Relaxed structures: V2H

One point defect at a time was put into V2H: H vacancy; C interstitial; O interstitial. The perfect cell has 24 atoms. Its lattice was held, and the atoms relaxed.

V2H (I41/amd), relaxed in r2SCAN (VASP):
{"group": "I4_1/amd", "origin": 2, "cell": {"a": 5.853, "c": 6.668}, "sites": [["H", "8d", 0, 0, 0.5], ["V", "16h", 0, 0.0018, 0.2317]]}

A neutral H vacancy in V2H (I41/amd), 24-atom cell, relaxed in r2SCAN (VASP):
{"group": "P2/m", "cell": {"a": 5.853, "b": 5.853, "c": 6.668, "beta": 90.0}, "sites": [["H", "1b", 0, 0.5, 0], ["H", "1c", 0, 0, 0.5], ["H", "1g", 0.5, 0, 0.5], ["H", "4o", 0.2501, 0.2499, 0.2497], ["V", "2m", 0.0015, 0, 0.2333], ["V", "2m", 0.4981, 0, 0.231], ["V", "2n", 0.0018, 0.5, 0.2687], ["V", "2n", 0.4987, 0.5, 0.2545], ["V", "4o", 0.2506, 0.2526, 0.9803], ["V", "4o", 0.2513, 0.2492, 0.5193]]}

A neutral H vacancy in V2H (I41/amd), 24-atom cell, relaxed in PBEsol (VASP):
{"group": "P2/m", "cell": {"a": 5.811, "b": 5.811, "c": 6.619, "beta": 90.0}, "sites": [["H", "1b", 0, 0.5, 0], ["H", "1c", 0, 0, 0.5], ["H", "1g", 0.5, 0, 0.5], ["H", "4o", 0.2497, 0.2492, 0.2498], ["V", "2m", 0.0011, 0, 0.2324], ["V", "2m", 0.4981, 0, 0.2302], ["V", "2n", 0.0017, 0.5, 0.2696], ["V", "2n", 0.499, 0.5, 0.2542], ["V", "4o", 0.2508, 0.2526, 0.9796], ["V", "4o", 0.2515, 0.2493, 0.5203]]}

A neutral C interstitial in V2H (I41/amd), 24-atom cell, relaxed in r2SCAN (VASP):
25
Lattice="-5.8529 0 0 0 -5.8529 0 0 0 6.6683" pbc="T T T"
V -4.418 -2.821 0.794
V -1.418 -2.821 0.794
H -5.844 -4.386 0.933
H -5.844 -1.38 0.916
V -4.42 -5.792 1.031
V -1.415 -5.792 1.031
V -2.918 -4.231 2.322
V -2.918 -1.476 2.411
H -4.473 -2.787 2.589
H -1.363 -2.787 2.589
V -5.844 -4.288 2.701
V -5.844 -1.376 2.679
H -2.918 -5.801 3.037
V -4.367 -5.733 4.13
V -1.469 -5.733 4.13
C -2.918 -4.242 4.281
H -2.918 -1.603 4.252
V -4.369 -2.842 4.382
V -1.466 -2.842 4.382
V -5.844 -4.297 5.83
V -5.844 -1.351 5.82
H -4.451 -5.816 5.912
H -1.384 -5.816 5.912
V -2.918 -1.365 6.042
V -2.918 -4.354 6.187

A neutral C interstitial in V2H (I41/amd), 24-atom cell, relaxed in PBEsol (VASP):
25
Lattice="-5.8106 0 0 0 -5.8106 0 0 0 6.6193" pbc="T T T"
V -4.389 -2.801 0.776
V -1.405 -2.801 0.776
H -5.802 -4.352 0.927
H -5.802 -1.36 0.911
V -4.388 -5.753 1.037
V -1.405 -5.753 1.037
V -2.897 -4.181 2.301
V -2.897 -1.471 2.386
H -4.437 -2.772 2.567
H -1.357 -2.772 2.567
V -5.802 -4.257 2.686
V -5.802 -1.369 2.665
H -2.897 -5.745 2.989
V -4.334 -5.697 4.101
V -1.46 -5.697 4.101
C -2.897 -4.219 4.245
H -2.897 -1.551 4.218
V -4.337 -2.824 4.355
V -1.457 -2.824 4.355
V -5.802 -4.274 5.782
V -5.802 -1.349 5.775
H -4.415 -5.777 5.877
H -1.379 -5.777 5.877
V -2.897 -1.36 6.008
V -2.897 -4.333 6.143

A neutral O interstitial in V2H (I41/amd), 24-atom cell, relaxed in r2SCAN (VASP):
25
Lattice="-5.8529 0 0 0 -5.8529 0 0 0 6.6683" pbc="T T T"
V -4.421 -2.901 0.682
V -1.454 -2.901 0.683
O -2.938 -5.827 0.807
H -0.011 -4.239 0.814
H -0.011 -1.562 0.814
V -4.725 -5.827 0.956
V -1.151 -5.827 0.956
V -2.938 -4.367 2.319
V -2.938 -1.434 2.319
H -4.436 -2.901 2.474
H -1.43 -2.901 2.474
V -0.011 -4.328 2.652
V -0.011 -1.473 2.652
V -4.377 -5.827 4.023
V -1.497 -5.827 4.023
H -2.937 -4.317 4.145
H -2.937 -1.484 4.145
V -4.367 -2.901 4.252
V -1.508 -2.901 4.252
V -0.011 -4.355 5.652
V -0.011 -1.446 5.652
H -4.653 -5.827 5.779
H -1.223 -5.827 5.779
V -2.938 -4.383 5.967
V -2.938 -1.419 5.967

A neutral O interstitial in V2H (I41/amd), 24-atom cell, relaxed in PBEsol (VASP):
25
Lattice="-5.8106 0 0 0 -5.8106 0 0 0 6.6193" pbc="T T T"
V -4.394 -2.88 0.668
V -1.438 -2.88 0.668
O -2.916 -5.785 0.822
H -0.01 -4.208 0.808
H -0.01 -1.551 0.808
V -4.693 -5.785 0.957
V -1.139 -5.785 0.957
V -2.916 -4.332 2.291
V -2.916 -1.427 2.291
H -4.323 -2.88 2.45
H -1.509 -2.88 2.45
V -0.011 -4.293 2.646
V -0.011 -1.466 2.646
V -4.348 -5.785 3.986
V -1.486 -5.785 3.987
H -2.916 -4.29 4.111
H -2.916 -1.469 4.111
V -4.338 -2.88 4.228
V -1.494 -2.88 4.228
V -0.011 -4.325 5.601
V -0.011 -1.434 5.601
H -4.602 -5.785 5.74
H -1.229 -5.785 5.74
V -2.916 -4.355 5.927
V -2.916 -1.405 5.927
